Relaxed structures: ScNi7

In ScNi7, one Ni atom in 21 (site 3 of 3) was replaced by Fe, Zn or Pd. All runs used one cell of 24 atoms, in which the atoms and the lattice relaxed.

ScNi7 (P-6m2), spin-polarized, relaxed in PBEsol:
{"group": "P-6m2", "cell": {"a": 5.048, "c": 4.088}, "sites": [["Ni", "1d", "1/3", "2/3", 0.5], ["Ni", "3j", 0.0035, 0.5018, 0], ["Ni", "3k", 0.3526, 0.1763, 0.5], ["Sc", "1a", 0, 0, 0]]}

ScNi7 (P-6m2), spin-polarized, relaxed in r2SCAN (doubtful):
{"group": "P-6m2", "cell": {"a": 5.083, "c": 4.101}, "sites": [["Ni", "1d", "1/3", "2/3", 0.5], ["Ni", "3j", 0.0042, 0.5021, 0], ["Ni", "3k", 0.3548, 0.1774, 0.5], ["Sc", "1a", 0, 0, 0]]}

Fe substituting for Ni (site 3 of 3) in ScNi7 (P-6m2), 1 in 21, spin-polarized, relaxed in PBEsol:
24
Lattice="-2.5254 -4.3741 4.1033 5.0507 -0.0006 4.1027 -2.5259 4.3738 4.1027" pbc="T T T"
Sc 0.03 -0.029 0.095
Ni -1.278 -2.192 4.11
Ni -2.523 -0.017 4.102
Sc -0.005 0.002 4.103
Ni 2.543 -0.025 4.097
Ni -1.247 2.193 4.104
Ni -0.004 -1.548 6.131
Ni -1.368 0.763 6.145
Ni 1.351 0.794 6.126
Ni 2.505 2.892 6.148
Ni -1.187 -3.598 6.179
Fe 1.178 -3.597 6.155
Ni -2.538 -1.451 6.155
Ni 2.522 -1.452 6.158
Ni -3.778 0.758 6.161
Ni 3.706 0.802 6.163
Ni -2.538 2.806 6.182
Ni -0.007 2.915 6.15
Sc 0.04 -0.012 8.111
Ni -1.267 -2.172 8.199
Ni 1.285 -2.205 8.2
Ni -2.5 -0.011 8.212
Ni -1.233 2.184 8.211
Ni 1.255 2.191 8.206

Fe substituting for Ni (site 3 of 3) in ScNi7 (P-6m2), 1 in 21, spin-polarized, relaxed in r2SCAN (doubtful):
24
Lattice="-2.5418 -4.4024 4.1312 5.0823 -0.0013 4.1291 -2.5422 4.4007 4.1291" pbc="T T T"
Sc 0.035 -0.036 0.103
Ni -1.286 -2.209 4.139
Ni -2.537 -0.02 4.13
Sc -0.007 0.003 4.13
Ni 2.554 -0.035 4.125
Ni -1.252 2.205 4.13
Ni -1.194 -3.608 6.224
Fe 1.172 -3.613 6.195
Ni -0.015 -1.566 6.167
Ni -2.555 -1.461 6.195
Ni 2.542 -1.456 6.201
Ni -3.798 0.763 6.202
Ni -1.387 0.771 6.187
Ni 1.368 0.808 6.16
Ni 3.719 0.813 6.202
Ni -2.559 2.81 6.228
Ni -0.011 2.926 6.188
Ni 2.521 2.905 6.187
Sc 0.048 -0.014 8.157
Ni -1.273 -2.186 8.252
Ni 1.298 -2.219 8.257
Ni -2.515 -0.018 8.263
Ni -1.236 2.204 8.264
Ni 1.265 2.201 8.259

Zn substituting for Ni (site 3 of 3) in ScNi7 (P-6m2), 1 in 21, spin-polarized, relaxed in PBEsol:
24
Lattice="-2.5306 -4.383 4.1163 5.0486 0.0061 4.1152 -2.519 4.3753 4.1152" pbc="T T T"
Sc 0.031 -0.023 0.096
Ni -1.278 -2.193 4.119
Ni -2.522 -0.02 4.119
Sc 0.002 -0.002 4.116
Ni 2.531 -0.026 4.129
Ni -1.245 2.193 4.112
Ni -1.21 -3.6 6.195
Zn 1.192 -3.611 6.174
Ni -2.537 -1.458 6.174
Ni -0.019 -1.536 6.152
Ni 2.533 -1.425 6.179
Ni -3.753 0.757 6.172
Ni -1.355 0.764 6.161
Ni 1.348 0.798 6.154
Ni 3.709 0.796 6.185
Ni -2.536 2.808 6.192
Ni -0.019 2.893 6.167
Ni 2.516 2.877 6.174
Sc 0.035 -0.017 8.136
Ni -1.271 -2.18 8.229
Ni 1.282 -2.186 8.248
Ni -2.516 -0.026 8.214
Ni -1.232 2.195 8.217
Ni 1.254 2.196 8.231

Zn substituting for Ni (site 3 of 3) in ScNi7 (P-6m2), 1 in 21, spin-polarized, relaxed in r2SCAN (doubtful):
24
Lattice="-2.5463 -4.4104 4.1325 5.081 0.0054 4.1311 -2.5358 4.403 4.1311" pbc="T T T"
Sc 0.031 -0.024 0.098
Ni -1.289 -2.205 4.136
Ni -2.538 -0.024 4.132
Sc 0.004 -0.003 4.132
Ni 2.546 -0.029 4.149
Ni -1.249 2.209 4.131
Ni -1.206 -3.613 6.223
Zn 1.202 -3.635 6.198
Ni -0.022 -1.561 6.173
Ni -2.55 -1.469 6.198
Ni 2.55 -1.431 6.201
Ni -3.773 0.761 6.196
Ni -1.376 0.772 6.181
Ni 1.363 0.815 6.175
Ni 3.724 0.81 6.213
Ni -2.561 2.814 6.219
Ni -0.022 2.909 6.193
Ni 2.535 2.891 6.199
Ni -2.535 -0.029 8.244
Sc 0.035 -0.016 8.165
Ni -1.239 2.211 8.245
Ni -1.282 -2.193 8.26
Ni 1.292 -2.196 8.283
Ni 1.265 2.208 8.263

Pd substituting for Ni (site 3 of 3) in ScNi7 (P-6m2), 1 in 21, spin-polarized, relaxed in PBEsol:
24
Lattice="-2.5423 -4.4034 4.1133 5.0735 0.0065 4.1134 -2.5311 4.397 4.1134" pbc="T T T"
Sc 0.018 -0.016 0.039
Ni -1.287 -2.199 4.106
Ni -2.529 -0.013 4.117
Sc -0.002 0.001 4.113
Ni -1.253 2.197 4.11
Ni 2.518 -0.021 4.151
Ni -1.246 -3.616 6.179
Pd 1.227 -3.644 6.17
Ni -2.539 -1.47 6.17
Ni -0.034 -1.516 6.161
Ni 2.554 -1.415 6.178
Ni -3.703 0.772 6.164
Ni -1.34 0.772 6.162
Ni 1.346 0.789 6.168
Ni 3.735 0.781 6.178
Ni -2.541 2.836 6.172
Ni 2.554 2.828 6.176
Ni -0.029 2.893 6.162
Ni -1.281 -2.189 8.234
Ni -2.55 -0.039 8.186
Sc 0.023 -0.008 8.187
Ni -1.254 2.227 8.189
Ni 1.251 2.213 8.227
Ni 1.29 -2.169 8.268

Pd substituting for Ni (site 3 of 3) in ScNi7 (P-6m2), 1 in 21, spin-polarized, relaxed in r2SCAN (doubtful):
24
Lattice="-2.5613 -4.4364 4.1277 5.108 0.0095 4.1288 -2.5458 4.4284 4.1288" pbc="T T T"
Sc 0.018 -0.014 0.038
Ni -1.298 -2.211 4.115
Ni -2.545 -0.015 4.133
Sc 0.002 -0.001 4.128
Ni -1.259 2.213 4.124
Ni 1.266 2.231 4.142
Ni 2.534 -0.022 4.172
Pd 1.235 -3.67 6.192
Ni -1.248 -3.633 6.201
Ni -2.552 -1.483 6.192
Ni -0.038 -1.538 6.183
Ni 2.57 -1.417 6.2
Ni -3.717 0.78 6.185
Ni -1.355 0.784 6.18
Ni 1.365 0.803 6.191
Ni 3.752 0.791 6.206
Ni -2.558 2.845 6.195
Ni 2.574 2.839 6.201
Ni -0.033 2.912 6.185
Ni -2.57 -0.042 8.208
Sc 0.022 -0.008 8.219
Ni -1.259 2.246 8.213
Ni 1.299 -2.179 8.305
Ni 1.259 2.233 8.257
